Relaxed structures: Ti2ZnN

Superlattices of Ti2ZnN and Hf2ZnN were built with (11-20) interfaces. Each has n planes of Ti and then n of Hf, and n was varied. Indices refer to the conventional cell of the ordered crystal (R-3m). Each stands free: its atoms and lattice relaxed, so the two kinds of layer share one in-plane lattice. The two pure crystals are given unstrained, in the same structure.

HfTiZnN (P2/m), 1 + 1 superlattice, relaxed in PBEsol (VASP):
{"group": "P2/m", "cell": {"a": 5.335, "b": 3.101, "c": 7.015, "beta": 105.05}, "sites": [["Hf", "2m", 0.232, 0, 0.6822], ["N", "1f", 0, 0.5, 0.5], ["N", "1g", 0.5, 0, 0.5], ["Ti", "2n", 0.28, 0.5, 0.3329], ["Zn", "1a", 0, 0, 0], ["Zn", "1e", 0.5, 0.5, 0]]}

HfTiZnN (P2/c), 2 + 2 superlattice, relaxed in PBEsol (VASP):
{"group": "P2/c", "cell": {"a": 6.936, "b": 6.212, "c": 5.345, "beta": 105.77}, "sites": [["Hf", "4g", 0.3091, 0.3727, 0.0152], ["N", "2f", 0.5, 0.1248, 0.25], ["N", "2f", 0.5, 0.375, 0.75], ["Ti", "4g", 0.3383, 0.1238, 0.5269], ["Zn", "2e", 0, 0.0883, 0.75], ["Zn", "2e", 0, 0.3363, 0.25]]}

Hf2ZnN (R-3m), relaxed in PBEsol (VASP):
{"group": "R-3m", "cell": {"a": 3.19, "c": 20.515}, "sites": [["Hf", "6c", 0, 0, 0.227], ["N", "3b", 0, 0, 0.5], ["Zn", "3a", 0, 0, 0]]}
